Relaxed structures: Ge2TeS2

One point defect at a time was put into Ge2TeS2: S vacancy (2-fold site); Ge vacancy (3-fold site); Te vacancy. The perfect cell has 30 atoms. Its lattice was held, and the atoms relaxed.

Ge2TeS2 (Cc), relaxed in HSE06:
{"group": "Cc", "cell": {"a": 9.438, "b": 14.82, "c": 6.872, "beta": 130.96}, "sites": [["Ge", "4a", 0.0005, 0.0656, 0.9981], ["Ge", "4a", 0.2794, 0.2634, 0.3598], ["S", "4a", 0.0698, 0.2035, 0.927], ["S", "4a", 0.195, 0.4134, 0.2258], ["Te", "4a", 0.1506, 0.0752, 0.4804]]}

A neutral S vacancy (2-fold site) in Ge2TeS2 (Cc), 30-atom cell, relaxed in HSE06:
29
Lattice="0.245 -7.4098 5.1886 0.245 7.4098 5.1886 -13.9116 0 5.2725" pbc="T T T"
Ge -2.197 -0.892 2.644
Te -3.736 1.164 2.728
Ge -0.674 -3.39 3.304
S -0.543 -1.163 4.064
Ge -4.472 1.047 5.232
Te -5.986 -1.034 5.303
Te -1.145 6.468 5.365
S -0.727 -4.319 5.502
S -5.446 3.081 5.606
Ge -7.79 -3.949 5.911
Ge -2.977 3.59 5.926
S -2.807 1.359 6.632
Ge -6.768 -0.985 7.793
Te -8.321 1.056 7.917
S -7.705 -3.043 8.149
S -12.475 4.186 8.131
S -2.894 4.458 8.174
Ge -5.242 -3.47 8.544
Ge -10.018 3.842 8.594
S -5.132 -1.24 9.238
S -10.007 6.035 9.392
Ge -9.007 0.906 10.437
Ge -13.382 -6.338 10.643
Te -10.419 -1.248 10.603
S -10.01 2.918 10.824
Ge -12.252 -4.059 11.069
S -7.321 1.239 11.808
Ge -11.318 -1.086 13.053
Te -12.776 1.005 13.187

A neutral S vacancy (2-fold site) in Ge2TeS2 (Cc), 30-atom cell, relaxed in PBEsol:
29
Lattice="0.2044 -7.194 5.0712 0.2044 7.194 5.0712 -13.3887 0 5.2388" pbc="T T T"
Ge -2.104 -0.84 2.565
Te -3.579 1.295 2.593
Ge -0.774 -3.419 3.291
S -0.41 -1.188 3.954
Ge -4.295 0.946 5.097
Te -5.762 -1.197 5.151
Te -1.125 6.039 5.166
S -0.866 -4.277 5.487
S -5.361 2.945 5.555
Ge -2.949 3.547 5.813
Ge -7.54 -3.757 5.863
S -2.572 1.313 6.442
Ge -6.512 -0.871 7.652
Te -7.978 1.268 7.745
S -7.556 -2.888 8.096
S -12.104 4.069 8.093
S -2.98 4.352 8.058
Ge -5.14 -3.418 8.384
Ge -9.68 3.741 8.523
S -4.812 -1.194 9.037
S -9.584 5.946 9.287
Ge -8.664 0.85 10.258
Te -10.015 -1.377 10.385
Ge -12.895 -6.232 10.463
S -9.75 2.825 10.738
Ge -11.866 -3.908 10.917
S -6.935 1.218 11.592
Ge -10.959 -0.982 12.819
Te -12.415 1.153 12.876

A neutral S vacancy (2-fold site) in Ge2TeS2 (Cc), 30-atom cell, relaxed in r2SCAN:
29
Lattice="0.2238 -7.4173 5.119 0.2238 7.4173 5.119 -13.7869 0 5.2529" pbc="T T T"
Ge -2.191 -0.893 2.61
Te -3.706 1.186 2.656
Ge -0.688 -3.396 3.277
S -0.541 -1.165 4.041
Te -5.953 -1.054 5.207
Ge -4.452 1.04 5.164
Te -1.149 6.435 5.257
S -0.768 -4.346 5.455
S -5.432 3.082 5.556
Ge -7.717 -3.966 5.87
Ge -2.968 3.579 5.856
S -2.785 1.343 6.57
Ge -6.731 -0.969 7.709
Te -8.264 1.094 7.807
S -7.675 -3.034 8.089
S -12.384 4.185 8.093
S -2.927 4.462 8.088
Ge -5.214 -3.453 8.441
Ge -9.928 3.87 8.535
S -5.083 -1.219 9.148
S -9.92 6.07 9.339
Ge -8.947 0.903 10.337
Ge -13.281 -6.359 10.544
Te -10.341 -1.269 10.463
S -9.955 2.923 10.747
Ge -12.162 -4.081 10.978
S -7.258 1.227 11.712
Ge -11.249 -1.077 12.919
Te -12.697 1.027 13.012

A neutral Te vacancy in Ge2TeS2 (Cc), 30-atom cell, relaxed in HSE06:
29
Lattice="0.245 -7.4098 5.1886 0.245 7.4098 5.1886 -13.9116 0 5.2725" pbc="T T T"
Ge -2.668 -1.142 2.861
Te -4.854 0.178 3.18
Ge -0.78 -3.39 3.5
S -1.055 -1.203 4.34
Ge 0.104 -6.392 5.452
Te -1.507 6.415 5.584
S -0.806 -4.32 5.748
Ge -4.874 0.74 5.734
S -5.565 2.925 5.703
Ge -3.139 3.283 5.916
S -2.857 1.062 6.554
S -12.376 1.33 6.924
S -6.956 -2.792 7.401
Ge -6.22 -0.619 7.518
Te -8.271 0.968 7.735
S -2.978 4.062 8.222
S -12.337 4.499 8.299
Ge -9.843 4.077 8.368
Ge -4.811 -3.355 8.512
S -4.881 -1.117 9.21
S -9.678 6.273 9.216
Ge -8.818 1.045 10.281
Ge -7.07 3.506 10.436
Te -10.502 -0.881 10.579
S -9.575 3.179 10.589
Ge -12.245 -3.883 11.278
S -6.984 1.379 11.453
Ge -11.187 -0.842 13.116
Te -12.789 1.145 13.398

A neutral Te vacancy in Ge2TeS2 (Cc), 30-atom cell, relaxed in PBEsol:
29
Lattice="0.2044 -7.194 5.0712 0.2044 7.194 5.0712 -13.3887 0 5.2388" pbc="T T T"
Ge -2.538 -1.103 2.766
Te -4.713 0.257 2.918
Ge -0.833 -3.416 3.541
S -0.945 -1.179 4.292
Ge 0.156 -6.287 5.325
Te -1.305 5.91 5.393
Ge -4.689 0.734 5.508
S -5.424 2.937 5.521
S -0.968 -4.313 5.756
Ge -3.038 3.315 5.829
S -2.607 1.073 6.215
S -11.731 1.348 6.851
S -6.746 -2.69 7.354
Ge -5.974 -0.526 7.405
Te -7.94 1.191 7.584
S -3.037 3.922 8.143
Ge -4.536 -3.254 8.324
Ge -9.724 3.794 8.313
S -12.146 4.471 8.332
S -4.523 -0.982 9.018
S -9.212 5.983 9.02
Ge -8.604 0.902 10.117
Te -10.208 -1.14 10.328
Ge -6.976 3.432 10.257
S -9.446 3.008 10.542
Ge -11.958 -3.654 11.205
S -6.758 1.311 11.29
Ge -10.815 -0.77 12.883
Te -12.245 1.387 13.127

A neutral Te vacancy in Ge2TeS2 (Cc), 30-atom cell, relaxed in r2SCAN:
29
Lattice="0.2238 -7.4173 5.119 0.2238 7.4173 5.119 -13.7869 0 5.2529" pbc="T T T"
Ge -2.613 -1.151 2.824
Te -4.774 0.212 3.084
Ge -0.787 -3.424 3.495
S -1.015 -1.22 4.325
Ge 0.111 -6.407 5.378
Te -1.444 6.368 5.475
S -5.519 2.944 5.609
S -0.862 -4.361 5.723
Ge -4.844 0.733 5.656
Ge -3.084 3.256 5.853
S -2.846 1.038 6.534
S -12.224 1.344 6.904
S -6.972 -2.801 7.364
Ge -6.21 -0.622 7.443
Te -8.263 0.97 7.596
S -2.998 4.069 8.143
Ge -9.792 4.091 8.296
S -12.282 4.535 8.274
Ge -4.782 -3.35 8.395
S -4.866 -1.11 9.135
S -9.58 6.293 9.138
Ge -8.787 1.047 10.154
Ge -7.054 3.528 10.33
Te -10.454 -0.9 10.424
S -9.554 3.181 10.502
Ge -12.186 -3.869 11.204
S -6.942 1.379 11.315
Ge -11.121 -0.825 12.975
Te -12.685 1.198 13.223
